Crystal record: IrPt5Al6Si2 (C2/m)

This crystal was built from Co3Al3Si (R-3m) by replacing Co by Ir, then replacing 83.3% of the Ir by Pt in an ordered pattern.

Method
We optimised the atoms and lattice with plane-wave r2SCAN in our DFT code, keeping the symmetry. For comparison we relaxed it with the hybrid HSE06 (our DFT code) and PBEsol (our DFT code).

Computing times, on virtual CPUs of a shared AMD EPYC server
Method | k-points | One run
r2SCAN (our DFT code) | 6×6×6 | 97 s on 1 CPU
r2SCAN (VASP) | 6×6×6 | not given
PBEsol (our DFT code) | 6×6×6 | 86 s on 1 CPU
r2SCAN+SOC (our DFT code) | 6×6×6 | 1.7 min on 4 CPUs
HSEsol+SOC (our DFT code) | 6×6×6 | 5.7 min on 16 CPUs
HSE06 (our DFT code) | 6×6×6 | 90 s on 8 CPUs
One run is the wall time to compute the 14-atom cell from scratch, at fixed geometry with those k-points, plus any analysis of its bands, orbitals and charges, which differs between methods.

A machine-learned potential finds that this structure, once disturbed, distorts and gains at least 56 meV per atom. HSE06 tends to make a metal's bands too wide and its moments too large, so a GGA is often nearer to measurement. The density of states is a broadened average over interpolated bands, and can be 20% or more from the value at the Fermi level itself.

Structure
The crystal is monoclinic (C2/m). Its primitive cell in extended XYZ format, in Å:
14
Lattice="4.0987 2.3738 -3.4257 -4.0987 2.3738 -3.4257 0 5.1165 3.6818" pbc="T T T"
Al 0 2.569 1.826
Al 0 2.363 -3.41
Al 2.049 1.194 -1.71
Al 2.05 6.112 -3.3
Al -2.049 1.194 -1.71
Al -2.05 6.112 -3.3
Si 0 5.134 3.568
Si 0 4.914 -1.47
Pt 0 7.398 -2.377
Pt -2.049 3.653 -2.505
Pt 2.049 6.211 -0.664
Pt 2.049 3.653 -2.505
Pt -2.049 6.211 -0.664
Ir 0 2.466 -0.792

Stability
At 0 K, PBEsol finds it unstable, with imaginary vibration at the zone centre (down to 53i cm⁻¹).

Properties
Property | r2SCAN | HSE06 | PBEsol
Formation energy (eV/atom) | −0.689 | −0.781 | −0.660
Volume per atom (Å³) | 15.38 | 15.33 | 15.32
Bulk modulus (GPa) | n/a | 177 | 178
Density of states within 0.4 eV of E_F (states/eV per atom) | 0.34 | 0.28 | 0.38

It has no band gap in r2SCAN. It has none in HSEsol+SOC or HSE06 either. GAM in the program VASP disagrees on the formation energy, giving −0.449 eV/atom.